Relaxed structures: BaSrTi2O6

The amount of N in BaSrTi2O6 was varied, by putting it in place of one O atom (site 2 of 2) in cells of 20 and 10 atoms. In each cell the atoms and the lattice relaxed.

N substituting for O (site 2 of 2) in BaSrTi2O6 (I4mm), 8.33% N, spin-polarized, relaxed in PBEsol (Quantum ESPRESSO):
20
Lattice="5.558 0 0 0 5.5519 0 0 0 7.9719" pbc="T T T"
O 0 0 1.733
Sr 2.779 0 1.663
Ba 0 2.776 1.689
O 2.779 2.776 1.745
Ti 2.779 2.776 3.623
Ti 0 0 3.659
O 1.392 1.394 3.715
O 4.166 1.394 3.715
O 1.392 4.158 3.715
O 4.166 4.158 3.715
Sr 0 2.776 5.648
N 0 0 5.709
Ba 2.779 0 5.673
O 2.779 2.776 5.736
Ti 2.779 2.776 7.612
Ti 0 0 7.683
O 1.399 1.385 7.716
O 4.159 1.385 7.716
O 1.399 4.166 7.716
O 4.159 4.166 7.716

N substituting for O (site 2 of 2) in BaSrTi2O6 (I4mm), 16.7% N, spin-polarized, relaxed in PBEsol (Quantum ESPRESSO):
10
Lattice="-5.5632 0 0 0 -5.5681 0 -2.7816 2.7841 3.9943" pbc="T T T"
Ba -5.563 -2.784 1.708
N -2.782 -2.784 1.711
O -5.563 0 1.713
Sr -2.782 0 1.706
Ti -2.782 -2.784 3.721
O -6.954 -1.392 3.708
O -4.173 -1.392 3.708
Ti -5.563 0 3.686
O -6.954 1.392 3.708
O -4.173 1.392 3.708
